Relaxed structures: BeZn3S2Se2

In BeZn3S2Se2, every Zn atom was replaced by Mg, Cd or Hg. Each began in the structure of BeZn3S2Se2, and the atoms and the lattice relaxed within its symmetry.

BeZn3S2Se2 (R3m), relaxed in PBEsol (VASP):
{"group": "R3m", "cell": {"a": 3.801, "c": 37.289}, "sites": [["Be", "3a", 0, 0, 0.2538], ["S", "3a", 0, 0, 0.0591], ["S", "3a", 0, 0, 0.3096], ["Se", "3a", 0, 0, 0.5687], ["Se", "3a", 0, 0, 0.8116], ["Zn", "3a", 0, 0, 0.5037], ["Zn", "3a", 0, 0, 0.7465], ["Zn", "3a", 0, 0, 0.997]]}

BeHg3S2Se2 (R3m), relaxed in r2SCAN (VASP):
{"group": "R3m", "cell": {"a": 4.08, "c": 40.971}, "sites": [["Be", "3a", 0, 0, 0.7459], ["Hg", "3a", 0, 0, 0.0047], ["Hg", "3a", 0, 0, 0.2519], ["Hg", "3a", 0, 0, 0.4918], ["S", "3a", 0, 0, 0.696], ["S", "3a", 0, 0, 0.9436], ["Se", "3a", 0, 0, 0.1881], ["Se", "3a", 0, 0, 0.428]]}

BeCd3S2Se2 (R3m), held on the lattice of BeZn3S2Se2, relaxed in PBEsol (VASP):
{"group": "R3m", "cell": {"a": 3.801, "c": 37.289}, "sites": [["Be", "3a", 0, 0, 0.2517], ["Cd", "3a", 0, 0, 0.5087], ["Cd", "3a", 0, 0, 0.7473], ["Cd", "3a", 0, 0, 0.9944], ["S", "3a", 0, 0, 0.0571], ["S", "3a", 0, 0, 0.3044], ["Se", "3a", 0, 0, 0.5741], ["Se", "3a", 0, 0, 0.8124]]}
